Computed properties of ZrNbTi2V2Ru2 (P-4m2)

This crystal was modelled from ZrTiMnRu (F-43m) by replacing 50% of the Zr by Hf in an ordered pattern, then replacing Mn by V, then replacing Hf by Nb.

r2SCAN: meta-GGA DFT (our DFT code), gave the structure
HSE06: hybrid DFT (our DFT code), relaxed for itself
PBEsol: plane-wave DFT (our DFT code), relaxed for itself

Computing times, on virtual CPUs of a shared AMD EPYC server
Method | k-points | One run
r2SCAN (our DFT code) | 7×7×3 | 1.8 min on 2 CPUs
PBEsol (our DFT code) | 7×7×3 | 2.3 min on 1 CPU
MS-PBEl (VASP) | 7×7×3 | not given
r2SCAN+D3(BJ) (our DFT code) | 7×7×3 | 2.2 min on 1 CPU
HSE06 (our DFT code) | 7×7×3 | 2.3 min on 16 CPUs
HSEsol (our DFT code) | 7×7×3 | 2.3 min on 16 CPUs
PBEsol+DMFT (w2dynamics) | 8×8×6 | not given
One run is the wall time to compute the 16-atom cell from scratch, at fixed geometry with those k-points, plus any analysis of its bands, orbitals and charges, which differs between methods. DMFT's k-points and times are for primitive cells, which can have fewer atoms, and one run covers its bands and all the iterations of its loop.

r2SCAN tends to overstate a metal's moments. HSE06 tends to make a metal's bands too wide and its moments too large, so a GGA is often nearer to measurement. The density of states is a broadened average over interpolated bands, and can be 20% or more from the value at the Fermi level itself. Bulk ZrNbTi2V2Ru2 was computed with one antiparallel order, which can lower its symmetry. At its relaxed geometry under PBEsol, the parallel order ends within 15 meV per magnetic atom, so the true order is left open. That test may not hold for r2SCAN, which finds much larger moments.

data_ZrNbTi2V2Ru2
_symmetry_space_group_name_H-M 'P-4m2'
_symmetry_Int_Tables_number 115
_cell_length_a 4.479
_cell_length_b 4.479
_cell_length_c 6.369
_cell_angle_alpha 90
_cell_angle_beta 90
_cell_angle_gamma 90
loop_
_atom_site_label
_atom_site_fract_x
_atom_site_fract_y
_atom_site_fract_z
Ti1 0 0 0.5
Ti2 0.5 0.5 0
V1 0.5 0 0.2466
Nb1 0 0 0
Zr1 0.5 0.5 0.5
Ru1 0 0.5 0.2393

At 0 K, the machine-learned potential PET-OMat-S finds no imaginary vibration in a supercell of 64 atoms.

Formation energy (eV/atom): r2SCAN gives −0.334, HSE06 gives −0.512, PBEsol gives −0.236
Volume per atom (Å³): r2SCAN gives 15.97, HSE06 gives 16.06, PBEsol gives 15.27
Density of states within 0.4 eV of E_F (states/eV per atom): r2SCAN gives 0.77, HSE06 gives 0.43, PBEsol gives 1.16

It has no band gap in r2SCAN. It has none in HSE06 or HSEsol either. Dynamical mean-field theory (PBEsol+DMFT in w2dynamics; U = 3 eV and J = 0.48 eV on Nb d; U = 4.7 eV and J = 0.62 eV on Ru d; U = 3.7 eV and J = 0.57 eV on Ti d; U = 4.9 eV and J = 0.64 eV on V d) describes the paramagnet at 600 K. Such results depend on U and J. The paramagnet is a metal whose quasiparticles are damped, so its mass enhancement is rough. It has a mass enhancement of 2.3 and unscreened d moments of up to 1.5 μB.